Relaxed structures: TaIrCo2

In TaIrCo2, every Ta atom was replaced by Ru or Ag. Each began in the structure of TaIrCo2, and the atoms and the lattice relaxed within its symmetry.

TaIrCo2 (P4/mmm), relaxed in MS2 (VASP):
{"group": "P4/mmm", "cell": {"a": 3.709, "c": 3.683}, "sites": [["Co", "2e", 0, 0.5, 0.5], ["Ir", "1c", 0.5, 0.5, 0], ["Ta", "1a", 0, 0, 0]]}

AgIrCo2 (P4/mmm), spin-polarized, unstable to distortion according to a learned potential, relaxed in PBEsol (VASP):
{"group": "P4/mmm", "cell": {"a": 3.82, "c": 3.56}, "sites": [["Ag", "1a", 0, 0, 0], ["Co", "2e", 0, 0.5, 0.5], ["Ir", "1c", 0.5, 0.5, 0]]}

AgIrCo2 (P4/mmm), spin-polarized, unstable to distortion according to a learned potential, relaxed in MS2 (VASP):
{"group": "P4/mmm", "cell": {"a": 3.83, "c": 3.659}, "sites": [["Ag", "1a", 0, 0, 0], ["Co", "2e", 0, 0.5, 0.5], ["Ir", "1c", 0.5, 0.5, 0]]}

RuIrCo2 (P4/mmm), held on the lattice of TaIrCo2, spin-polarized, relaxed in PBEsol (VASP):
{"group": "P4/mmm", "cell": {"a": 3.721, "c": 3.666}, "sites": [["Co", "2e", 0, 0.5, 0.5], ["Ir", "1c", 0.5, 0.5, 0], ["Ru", "1a", 0, 0, 0]]}
